Monoclinic InAl3N3Sb from first principles

InAl3N3Sb was built from InAl3N3P (Cm; itself made from AlN by substitution) by replacing P by Sb.

Our DFT code relaxed the cell in PBEsol, with our DFT code's soft PAW datasets, plane waves to 420 eV, Gaussian smearing of 0.1 eV. A copy was also relaxed with the hybrid HSE06 (our DFT code) and the machine-learned potential PET-OMat-S.

Computing times, on virtual CPUs of a shared AMD EPYC server
Method | k-points | One run
PBEsol (our DFT code) | 11×6×11 | 1.8 min on 1 CPU
r2SCAN (our DFT code) | 11×6×11 | 96 s on 1 CPU
MS-PBEl (VASP) | 11×6×11 | not given
HSE06 (our DFT code) | 9×5×9 | 68 s on 6 CPUs
PET-OMat-S | n/a | under 1 s on 1 CPU
One run is the wall time to compute the 8-atom cell from scratch, at fixed geometry with those k-points, plus any analysis of its bands, orbitals and charges, which differs between methods.

An atom moved by 1.2 Å as the cell relaxed, so its bonds may not be those that it was built with. The cell's proportions changed by 61% as it relaxed. PBEsol: This metal's shear constants change too much with the k-mesh or smearing to give. HSE06 tends to make a metal's bands too wide and its moments too large, so a GGA is often nearer to measurement. The density of states is a broadened average over interpolated bands, and can be 20% or more from the value at the Fermi level itself. A review of the runs doubts the bulk modulus from PBEsol (our DFT code), as the cell may not be fully relaxed.

Property | PBEsol | HSE06 | PET-OMat-S
Formation energy (eV/atom) | −0.630 | −0.626 | −0.633
Volume per atom (Å³) | 15.69 | 16.16 | 16.05
Bulk modulus (GPa) | 72 | 51 | 74
Density of states at E_F (states/eV per atom) | 0.21 | 0.11 | n/a

It has no band gap in PBEsol. It has none in HSE06 either.

At 0 K, PBEsol finds no imaginary vibration at the zone centre, though PET-OMat-S finds it unstable, with imaginary vibration in a supercell of 64 atoms (down to 117i cm⁻¹).

{"space_group": "Cm (No. 8)", "abc_angstrom": [12.564, 3.112, 8.529], "angles": [90, 131.17, 90], "sites": [["N", "2a", 0.9159, 0, 0.619], ["N", "2a", 0.1875, 0, 0.5957], ["N", "2a", 0.7023, 0, 0.9221], ["Al", "2a", 0.7351, 0, 0.5353], ["Al", "2a", 0.5103, 0, 0.7683], ["Al", "2a", 0.2445, 0, 0.8601], ["Sb", "2a", 0.5369, 0, 0.1176], ["In", "2a", 0.9276, 0, 0.3419]]}